Relaxed structures: W5Mo

A uniaxial stress strained W5Mo along [100]. Positive strain is tensile. The atoms and the rest of the lattice relaxed, so that the only stress is the imposed one.

W5Mo (Cmmm), -1% uniaxial strain along [100], relaxed in PBE:
{"group": "Cmmm", "cell": {"a": 3.148, "b": 4.525, "c": 13.493}, "sites": [["Mo", "2a", 0, 0, 0], ["W", "2c", 0, 0.5, 0.5], ["W", "4k", 0, 0, 0.333], ["W", "4l", 0, 0.5, 0.166]]}

W5Mo (Cmmm), -2% uniaxial strain along [100], relaxed in PBE:
{"group": "Cmmm", "cell": {"a": 3.116, "b": 4.536, "c": 13.537}, "sites": [["Mo", "2a", 0, 0, 0], ["W", "2c", 0, 0.5, 0.5], ["W", "4k", 0, 0, 0.333], ["W", "4l", 0, 0.5, 0.166]]}

W5Mo (Cmmm), -3% uniaxial strain along [100], relaxed in PBE:
{"group": "Cmmm", "cell": {"a": 3.084, "b": 4.547, "c": 13.584}, "sites": [["Mo", "2a", 0, 0, 0], ["W", "2c", 0, 0.5, 0.5], ["W", "4k", 0, 0, 0.3329], ["W", "4l", 0, 0.5, 0.1659]]}

W5Mo (Cmmm), -3% uniaxial strain along [100], other dimensions held, relaxed in PBE:
{"group": "Cmmm", "cell": {"a": 3.084, "b": 4.512, "c": 13.452}, "sites": [["Mo", "2a", 0, 0, 0], ["W", "2c", 0, 0.5, 0.5], ["W", "4k", 0, 0, 0.3329], ["W", "4l", 0, 0.5, 0.1658]]}
